Crystal record: NbCr4MoC6 (P-6m2)

This crystal was derived from NbW4MoC6 (P-6m2; itself made from WC by substitution) by replacing W by Cr.

How was it computed?
PBEsol: plane-wave DFT (GPAW), gave the structure
PET-OMat-S: machine-learned potential, relaxed for itself
PBE: plane-wave DFT (VASP), relaxed for itself

Computing times, on virtual CPUs of a shared server
Method | k-points | One run
PBEsol (GPAW) | 13×13×2 | 1.8 min on 6 CPUs
PBE (VASP) | 13×13×2 | not given
PET-OMat-S | n/a | under 1 s on 1 CPU
One run is the wall time to compute the 12-atom cell from scratch, at fixed geometry with those k-points, plus any analysis of its bands, orbitals and charges, which differs between methods.

The density of states is a broadened average over interpolated bands, and can be 20% or more from the value at the Fermi level itself. The properties listed below are for a state with no moment on Cr. The formation energy's elemental references include diamond-cubic C.

What does the calculation predict?
Formation energy (eV/atom): PET-OMat-S gives −0.044
Volume per atom (Å³): PBEsol gives 9.00, PET-OMat-S gives 9.19, PBE gives 9.24
Bulk modulus (GPa): PET-OMat-S gives 333
Density of states within 0.4 eV of E_F (states/eV per atom): PBEsol gives 0.41, PBE gives 0.43

It has no band gap in PBEsol, and the states at the Fermi level are mainly Cr d.

What is known of its stability?
At 0 K, PET-OMat-S finds no imaginary vibration in a supercell of 48 atoms.

Where are the atoms?
The crystal is hexagonal, P-6m2 (No. 187), with a = 2.789 Å, c = 16.039 Å. Its sites are C 2i (2/3, 1/3, 0.0896), 2i (2/3, 1/3, 0.2475), 2i (2/3, 1/3, 0.4042); Nb 1b (0, 0, 1/2); Mo 1a (0, 0, 0); Cr 2g (0, 0, 0.1685), 2g (0, 0, 0.3281).